Relaxed structures: NbMoSSe3

One point defect at a time was put into NbMoSSe3: Mo-on-Se antisite (site 1 of 3); Nb vacancy; Mo-on-Nb antisite. The perfect cell has 24 atoms. Its lattice was held, and the atoms relaxed.

NbMoSSe3 (P3m1), relaxed in rev-vdW-DF2 (VASP):
{"group": "P3m1", "cell": {"a": 3.338, "c": 12.734}, "sites": [["Mo", "1c", "2/3", "1/3", 0.2573], ["Nb", "1b", "1/3", "2/3", 0.7474], ["S", "1b", "1/3", "2/3", 0.3747], ["Se", "1b", "1/3", "2/3", 0.1253], ["Se", "1c", "2/3", "1/3", 0.6122], ["Se", "1c", "2/3", "1/3", 0.883]]}

A neutral Mo-on-Se antisite (site 1 of 3) in NbMoSSe3 (P3m1), 24-atom cell, relaxed in rev-vdW-DF2 (VASP):
{"group": "P3m1", "cell": {"a": 6.676, "c": 12.734}, "sites": [["Mo", "1a", 0, 0, 0.9656], ["Mo", "1c", "2/3", "1/3", 0.7516], ["Mo", "3d", 0.1637, 0.3274, 0.759], ["Nb", "1a", 0, 0, 0.2315], ["Nb", "3d", 0.5015, 0.003, 0.233], ["S", "1a", 0, 0, 0.6441], ["S", "3d", 0.0069, 0.5034, 0.639], ["Se", "1c", "2/3", "1/3", 0.0992], ["Se", "1c", "2/3", "1/3", 0.3708], ["Se", "3d", 0.166, 0.3321, 0.3684], ["Se", "3d", 0.1664, 0.3329, 0.0945], ["Se", "3d", 0.5044, 0.0087, 0.8852]]}

A neutral Nb vacancy in NbMoSSe3 (P3m1), 24-atom cell, relaxed in rev-vdW-DF2 (VASP):
{"group": "P3m1", "cell": {"a": 6.676, "c": 12.734}, "sites": [["Mo", "1c", "2/3", "1/3", 0.7422], ["Mo", "3d", 0.1668, 0.3336, 0.742], ["Nb", "3d", 0.0112, 0.5056, 0.2533], ["S", "1a", 0, 0, 0.625], ["S", "3d", 0.5003, 0.0006, 0.6247], ["Se", "1a", 0, 0, 0.8738], ["Se", "1c", "2/3", "1/3", 0.1214], ["Se", "1c", "2/3", "1/3", 0.3845], ["Se", "3d", 0.1674, 0.3348, 0.1177], ["Se", "3d", 0.1677, 0.3355, 0.3884], ["Se", "3d", 0.5001, 0.0001, 0.8741]]}

A neutral Mo-on-Nb antisite in NbMoSSe3 (P3m1), 24-atom cell, relaxed in rev-vdW-DF2 (VASP):
{"group": "P3m1", "cell": {"a": 6.676, "c": 12.734}, "sites": [["Mo", "1a", 0, 0, 0.2526], ["Mo", "1c", "2/3", "1/3", 0.7427], ["Mo", "3d", 0.1666, 0.3333, 0.7426], ["Nb", "3d", 0.5053, 0.0106, 0.2526], ["S", "1a", 0, 0, 0.6252], ["S", "3d", 0.5, 0, 0.6253], ["Se", "1a", 0, 0, 0.8746], ["Se", "1c", "2/3", "1/3", 0.1127], ["Se", "1c", "2/3", "1/3", 0.3922], ["Se", "3d", 0.0001, 0.5001, 0.8746], ["Se", "3d", 0.1655, 0.3309, 0.1202], ["Se", "3d", 0.1655, 0.3309, 0.3847]]}
